Relaxed structures: RhAgNiAl5

Hydrostatic pressure was applied to RhAgNiAl5. The atoms and the lattice relaxed at each pressure.

RhAgNiAl5 (P3m1), unstable to distortion according to a learned potential, relaxed in mBEEF (VASP):
{"group": "P3m1", "cell": {"a": 4.182, "c": 7.904}, "sites": [["Ag", "1b", "1/3", "2/3", 0.275], ["Al", "1a", 0, 0, 0.1869], ["Al", "1a", 0, 0, 0.8118], ["Al", "1b", "1/3", "2/3", 0.6152], ["Al", "1c", "2/3", "1/3", 0.0323], ["Al", "1c", "2/3", "1/3", 0.4196], ["Ni", "1b", "1/3", "2/3", 0.9323], ["Rh", "1c", "2/3", "1/3", 0.7269]]}

RhAgNiAl5 (P3m1), unstable to distortion according to a learned potential, relaxed in HSE06 (VASP):
{"group": "P3m1", "cell": {"a": 4.199, "c": 7.941}, "sites": [["Ag", "1b", "1/3", "2/3", 0.2741], ["Al", "1a", 0, 0, 0.1892], ["Al", "1a", 0, 0, 0.8075], ["Al", "1b", "1/3", "2/3", 0.6168], ["Al", "1c", "2/3", "1/3", 0.0322], ["Al", "1c", "2/3", "1/3", 0.4214], ["Ni", "1b", "1/3", "2/3", 0.9307], ["Rh", "1c", "2/3", "1/3", 0.728]]}

RhAgNiAl5 (P3m1), at 2 GPa, relaxed in r2SCAN (VASP):
{"group": "P3m1", "cell": {"a": 4.176, "c": 7.868}, "sites": [["Ag", "1b", "1/3", "2/3", 0.2763], ["Al", "1a", 0, 0, 0.1824], ["Al", "1a", 0, 0, 0.8125], ["Al", "1b", "1/3", "2/3", 0.6149], ["Al", "1c", "2/3", "1/3", 0.0351], ["Al", "1c", "2/3", "1/3", 0.4181], ["Ni", "1b", "1/3", "2/3", 0.9336], ["Rh", "1c", "2/3", "1/3", 0.7272]]}

RhAgNiAl5 (P3m1), at 2 GPa, relaxed in PBEsol (VASP):
{"group": "P3m1", "cell": {"a": 4.172, "c": 7.865}, "sites": [["Ag", "1b", "1/3", "2/3", 0.275], ["Al", "1a", 0, 0, 0.1861], ["Al", "1a", 0, 0, 0.8109], ["Al", "1b", "1/3", "2/3", 0.614], ["Al", "1c", "2/3", "1/3", 0.0349], ["Al", "1c", "2/3", "1/3", 0.4187], ["Ni", "1b", "1/3", "2/3", 0.9328], ["Rh", "1c", "2/3", "1/3", 0.7276]]}

RhAgNiAl5 (P3m1), at 2 GPa, relaxed in mBEEF (VASP):
{"group": "P3m1", "cell": {"a": 4.162, "c": 7.859}, "sites": [["Ag", "1b", "1/3", "2/3", 0.2749], ["Al", "1a", 0, 0, 0.1865], ["Al", "1a", 0, 0, 0.8117], ["Al", "1b", "1/3", "2/3", 0.6144], ["Al", "1c", "2/3", "1/3", 0.0331], ["Al", "1c", "2/3", "1/3", 0.419], ["Ni", "1b", "1/3", "2/3", 0.9334], ["Rh", "1c", "2/3", "1/3", 0.727]]}

RhAgNiAl5 (P3m1), at 2 GPa, relaxed in HSE06 (VASP):
{"group": "P3m1", "cell": {"a": 4.18, "c": 7.89}, "sites": [["Ag", "1b", "1/3", "2/3", 0.274], ["Al", "1a", 0, 0, 0.1891], ["Al", "1a", 0, 0, 0.8078], ["Al", "1b", "1/3", "2/3", 0.6158], ["Al", "1c", "2/3", "1/3", 0.0335], ["Al", "1c", "2/3", "1/3", 0.4208], ["Ni", "1b", "1/3", "2/3", 0.931], ["Rh", "1c", "2/3", "1/3", 0.7281]]}

RhAgNiAl5 (P3m1), at 4 GPa, relaxed in r2SCAN (VASP):
{"group": "P3m1", "cell": {"a": 4.158, "c": 7.827}, "sites": [["Ag", "1b", "1/3", "2/3", 0.2762], ["Al", "1a", 0, 0, 0.1824], ["Al", "1a", 0, 0, 0.8127], ["Al", "1b", "1/3", "2/3", 0.6142], ["Al", "1c", "2/3", "1/3", 0.0358], ["Al", "1c", "2/3", "1/3", 0.4177], ["Ni", "1b", "1/3", "2/3", 0.9338], ["Rh", "1c", "2/3", "1/3", 0.7272]]}

RhAgNiAl5 (P3m1), at 4 GPa, relaxed in PBEsol (VASP):
{"group": "P3m1", "cell": {"a": 4.154, "c": 7.823}, "sites": [["Ag", "1b", "1/3", "2/3", 0.2749], ["Al", "1a", 0, 0, 0.186], ["Al", "1a", 0, 0, 0.8112], ["Al", "1b", "1/3", "2/3", 0.6133], ["Al", "1c", "2/3", "1/3", 0.0357], ["Al", "1c", "2/3", "1/3", 0.4182], ["Ni", "1b", "1/3", "2/3", 0.933], ["Rh", "1c", "2/3", "1/3", 0.7276]]}

RhAgNiAl5 (P3m1), at 4 GPa, relaxed in mBEEF (VASP):
{"group": "P3m1", "cell": {"a": 4.143, "c": 7.819}, "sites": [["Ag", "1b", "1/3", "2/3", 0.2749], ["Al", "1a", 0, 0, 0.1865], ["Al", "1a", 0, 0, 0.8119], ["Al", "1b", "1/3", "2/3", 0.6137], ["Al", "1c", "2/3", "1/3", 0.0339], ["Al", "1c", "2/3", "1/3", 0.4186], ["Ni", "1b", "1/3", "2/3", 0.9336], ["Rh", "1c", "2/3", "1/3", 0.727]]}

RhAgNiAl5 (P3m1), at 4 GPa, relaxed in HSE06 (VASP):
{"group": "P3m1", "cell": {"a": 4.161, "c": 7.843}, "sites": [["Ag", "1b", "1/3", "2/3", 0.2739], ["Al", "1a", 0, 0, 0.1888], ["Al", "1a", 0, 0, 0.8082], ["Al", "1b", "1/3", "2/3", 0.6149], ["Al", "1c", "2/3", "1/3", 0.0346], ["Al", "1c", "2/3", "1/3", 0.4201], ["Ni", "1b", "1/3", "2/3", 0.9313], ["Rh", "1c", "2/3", "1/3", 0.7282]]}

RhAgNiAl5 (P3m1), at 6 GPa, relaxed in r2SCAN (VASP):
{"group": "P3m1", "cell": {"a": 4.141, "c": 7.788}, "sites": [["Ag", "1b", "1/3", "2/3", 0.2761], ["Al", "1a", 0, 0, 0.1824], ["Al", "1a", 0, 0, 0.8128], ["Al", "1b", "1/3", "2/3", 0.6136], ["Al", "1c", "2/3", "1/3", 0.0366], ["Al", "1c", "2/3", "1/3", 0.4174], ["Ni", "1b", "1/3", "2/3", 0.934], ["Rh", "1c", "2/3", "1/3", 0.7272]]}

RhAgNiAl5 (P3m1), at 6 GPa, relaxed in PBEsol (VASP):
{"group": "P3m1", "cell": {"a": 4.136, "c": 7.786}, "sites": [["Ag", "1b", "1/3", "2/3", 0.2749], ["Al", "1a", 0, 0, 0.1857], ["Al", "1a", 0, 0, 0.8114], ["Al", "1b", "1/3", "2/3", 0.6127], ["Al", "1c", "2/3", "1/3", 0.0364], ["Al", "1c", "2/3", "1/3", 0.4179], ["Ni", "1b", "1/3", "2/3", 0.9333], ["Rh", "1c", "2/3", "1/3", 0.7277]]}

RhAgNiAl5 (P3m1), at 6 GPa, relaxed in mBEEF (VASP):
{"group": "P3m1", "cell": {"a": 4.126, "c": 7.783}, "sites": [["Ag", "1b", "1/3", "2/3", 0.2748], ["Al", "1a", 0, 0, 0.1864], ["Al", "1a", 0, 0, 0.8121], ["Al", "1b", "1/3", "2/3", 0.6131], ["Al", "1c", "2/3", "1/3", 0.0346], ["Al", "1c", "2/3", "1/3", 0.4182], ["Ni", "1b", "1/3", "2/3", 0.9338], ["Rh", "1c", "2/3", "1/3", 0.727]]}

RhAgNiAl5 (P3m1), at 6 GPa, relaxed in HSE06 (VASP):
{"group": "P3m1", "cell": {"a": 4.143, "c": 7.801}, "sites": [["Ag", "1b", "1/3", "2/3", 0.2739], ["Al", "1a", 0, 0, 0.1884], ["Al", "1a", 0, 0, 0.8086], ["Al", "1b", "1/3", "2/3", 0.614], ["Al", "1c", "2/3", "1/3", 0.0357], ["Al", "1c", "2/3", "1/3", 0.4196], ["Ni", "1b", "1/3", "2/3", 0.9316], ["Rh", "1c", "2/3", "1/3", 0.7283]]}
